Relaxed structures: HfZr4N5

The amount of O in HfZr4N5 was varied, by putting it in place of one N atom (site 3 of 3) in cells of 30 and 10 atoms. In each cell the atoms and the lattice relaxed.

O substituting for N (site 3 of 3) in HfZr4N5 (R-3m), 6.67% O, relaxed in PBE (VASP):
{"group": "C2/m", "cell": {"a": 5.614, "b": 9.726, "c": 13.39, "beta": 98.09}, "sites": [["Hf", "2d", 0, 0.5, 0.5], ["Hf", "4h", 0, 0.1668, 0.5], ["N", "4g", 0, 0.3333, 0], ["N", "4i", 0.1026, 0.5, 0.8001], ["N", "4i", 0.1968, 0, 0.5953], ["N", "8j", 0.0987, 0.1654, 0.8], ["N", "8j", 0.1992, 0.3342, 0.5952], ["O", "2a", 0, 0, 0], ["Zr", "4i", 0.0998, 0, 0.2983], ["Zr", "4i", 0.1873, 0.5, 0.103], ["Zr", "8j", 0.1003, 0.3333, 0.3014], ["Zr", "8j", 0.2079, 0.1735, 0.103]]}

O substituting for N (site 3 of 3) in HfZr4N5 (R-3m), 20% O, relaxed in PBE (VASP):
10
Lattice="-3.2377 0 0 -1.6189 -2.804 0 1.6189 0.9347 13.2937" pbc="T T T"
O 0 0 0
Zr -3.238 -1.869 1.425
N -1.619 -0.935 2.67
Zr 0 0 3.987
N -3.238 -1.869 5.385
Hf -1.619 -0.935 6.647
N 0 0 7.909
Zr -3.238 -1.869 9.306
N -1.619 -0.935 10.624
Zr 0 0 11.868
